Tetragonal Zr5ScFe4Cu2 from first principles

This crystal was built from Hf3Fe2Cu (P4/mmm) by replacing Hf by Sc, then replacing 83.3% of the Sc by Zr in an ordered pattern.

r2SCAN: meta-GGA DFT (VASP), gave the structure
PBEsol: plane-wave DFT (VASP), relaxed for itself
SevenNet-0: machine-learned potential, relaxed for itself

Computing times, on virtual CPUs of a shared Intel Xeon server
Method | k-points | One run
r2SCAN (VASP) | 8×8×8 | not given
r2SCAN (GPAW) | 8×8×8 | 40 min on 8 CPUs
PBEsol (VASP) | 8×8×8 | not given
SevenNet-0 | n/a | under 1 s on 1 CPU
One run is the wall time to compute the 12-atom cell from scratch, at fixed geometry with those k-points, plus any analysis of its bands, orbitals and charges, which differs between methods.

The properties listed below are for a state with no moment on Fe. The density of states is a broadened average over interpolated bands, and can be 20% or more from the value at the Fermi level itself. A review of the runs doubts the density of states, as the average over energy may be far from the value at the Fermi level itself, and can even change the other way.

Property | r2SCAN | PBEsol | SevenNet-0
Formation energy (eV/atom) | −0.039 | −0.200 | −0.196
Volume per atom (Å³) | 16.15 | 15.69 | 16.40
Bulk modulus (GPa) | n/a | n/a | 136
Density of states within 0.4 eV of E_F (states/eV per atom) | 0.61 | 0.77 | n/a

It has no band gap in r2SCAN, and the states at the Fermi level are mainly Zr d and Fe d.

At 0 K, SevenNet-0 finds no imaginary vibration in a supercell of 48 atoms. Its r2SCAN energy of mixing from Sc3Fe2Cu and Zr3Fe2Cu in the P4/mmm structure is −8 meV/atom.

The crystal is tetragonal (I4/mmm). Its primitive cell in POSCAR format:
Zr5ScFe4Cu2
1.0
-3.1449 3.1449 0
-3.1449 -3.1449 0
3.1449 0 9.7957
Fe Cu Zr Sc
4 2 5 1
Direct
0.0827 0.5827 0.1654
0.5827 0.0827 0.1654
0.4173 0.9173 0.8346
0.9173 0.4173 0.8346
0.25 0.75 0.5
0.75 0.25 0.5
0 0 0
0.1614 0.1614 0.3228
0.6603 0.6603 0.3205
0.3397 0.3397 0.6795
0.8386 0.8386 0.6772
0.5 0.5 0